Relaxed structures: Sc4TiVPd6

In Sc4TiVPd6, every Pd atom was replaced by Co, Ni or Pt. Each began in the structure of Sc4TiVPd6, and the atoms and the lattice relaxed within its symmetry.

Sc4TiVPd6 (C2/m), spin-polarized, relaxed in r2SCAN+rVV10 (doubtful):
{"group": "C2/m", "cell": {"a": 8.935, "b": 6.683, "c": 7.124, "beta": 107.84}, "sites": [["Pd", "4e", 0.25, 0.25, 0], ["Pd", "8j", 0.0812, 0.2762, 0.3265], ["Sc", "4i", 0.1552, 0, 0.678], ["Sc", "4i", 0.1844, 0.5, 0.6755], ["Ti", "2b", 0, 0.5, 0], ["V", "2a", 0, 0, 0]]}

Sc4TiVCo6 (C2/m), spin-polarized, relaxed in PBEsol:
{"group": "C2/m", "cell": {"a": 8.587, "b": 5.933, "c": 6.836, "beta": 108.27}, "sites": [["Co", "4e", 0.25, 0.25, 0], ["Co", "8j", 0.0731, 0.2431, 0.2929], ["Sc", "4i", 0.1665, 0.5, 0.6662], ["Sc", "4i", 0.1668, 0, 0.6663], ["Ti", "2b", 0, 0.5, 0], ["V", "2a", 0, 0, 0]]}

Sc4TiVCo6 (C2/m), spin-polarized, relaxed in r2SCAN+rVV10 (doubtful):
{"group": "C2/m", "cell": {"a": 8.684, "b": 6.106, "c": 6.856, "beta": 108.46}, "sites": [["Co", "4e", 0.25, 0.25, 0], ["Co", "8j", 0.0762, 0.2444, 0.305], ["Sc", "4i", 0.1667, 0.5, 0.6665], ["Sc", "4i", 0.1668, 0, 0.6671], ["Ti", "2b", 0, 0.5, 0], ["V", "2a", 0, 0, 0]]}

Sc4TiVNi6 (C2/m), relaxed in PBEsol:
{"group": "C2/m", "cell": {"a": 8.382, "b": 6.097, "c": 7.113, "beta": 107.18}, "sites": [["Ni", "4e", 0.25, 0.25, 0], ["Ni", "8j", 0.0675, 0.2373, 0.2695], ["Sc", "4i", 0.1621, 0.5, 0.6642], ["Sc", "4i", 0.1686, 0, 0.6584], ["Ti", "2b", 0, 0.5, 0], ["V", "2a", 0, 0, 0]]}

Sc4TiVNi6 (C2/m), relaxed in r2SCAN+rVV10:
{"group": "C2/m", "cell": {"a": 8.393, "b": 6.104, "c": 7.168, "beta": 107.06}, "sites": [["Ni", "4e", 0.25, 0.25, 0], ["Ni", "8j", 0.0668, 0.2366, 0.2667], ["Sc", "4i", 0.1615, 0.5, 0.6634], ["Sc", "4i", 0.1686, 0, 0.6571], ["Ti", "2b", 0, 0.5, 0], ["V", "2a", 0, 0, 0]]}

Sc4TiVPt6 (C2/m), spin-polarized, relaxed in PBEsol:
{"group": "C2/m", "cell": {"a": 8.598, "b": 6.967, "c": 6.77, "beta": 103.22}, "sites": [["Pt", "4e", 0.25, 0.25, 0], ["Pt", "8j", 0.0789, 0.2841, 0.3263], ["Sc", "4i", 0.1491, 0, 0.6761], ["Sc", "4i", 0.1938, 0.5, 0.6761], ["Ti", "2b", 0, 0.5, 0], ["V", "2a", 0, 0, 0]]}

Sc4TiVPt6 (C2/m), spin-polarized, relaxed in r2SCAN+rVV10:
{"group": "C2/m", "cell": {"a": 8.63, "b": 6.992, "c": 6.822, "beta": 103.64}, "sites": [["Pt", "4e", 0.25, 0.25, 0], ["Pt", "8j", 0.0795, 0.285, 0.3272], ["Sc", "4i", 0.1491, 0, 0.6758], ["Sc", "4i", 0.1938, 0.5, 0.6763], ["Ti", "2b", 0, 0.5, 0], ["V", "2a", 0, 0, 0]]}

Sc4TiVNi6 (C2/m), held on the lattice of Sc4TiVPd6, relaxed in r2SCAN:
{"group": "C2/m", "cell": {"a": 8.967, "b": 6.709, "c": 7.156, "beta": 107.83}, "sites": [["Ni", "4e", 0.25, 0.25, 0], ["Ni", "8j", 0.0632, 0.2329, 0.2554], ["Sc", "4i", 0.1691, 0.5, 0.6795], ["Sc", "4i", 0.1698, 0, 0.674], ["Ti", "2b", 0, 0.5, 0], ["V", "2a", 0, 0, 0]]}

Sc4TiVNi6 (C2/m), held on the lattice of Sc4TiVPd6, relaxed in PBEsol:
{"group": "C2/m", "cell": {"a": 8.929, "b": 6.614, "c": 7.099, "beta": 107.97}, "sites": [["Ni", "4e", 0.25, 0.25, 0], ["Ni", "8j", 0.0648, 0.2348, 0.2606], ["Sc", "4i", 0.1689, 0.5, 0.6779], ["Sc", "4i", 0.1694, 0, 0.6733], ["Ti", "2b", 0, 0.5, 0], ["V", "2a", 0, 0, 0]]}

Sc4TiVNi6 (C2/m), held on the lattice of Sc4TiVPd6, relaxed in r2SCAN+rVV10:
{"group": "C2/m", "cell": {"a": 8.935, "b": 6.683, "c": 7.124, "beta": 107.82}, "sites": [["Ni", "4e", 0.25, 0.25, 0], ["Ni", "8j", 0.0637, 0.2331, 0.2571], ["Sc", "4i", 0.1685, 0.5, 0.6781], ["Sc", "4i", 0.1698, 0, 0.6728], ["Ti", "2b", 0, 0.5, 0], ["V", "2a", 0, 0, 0]]}
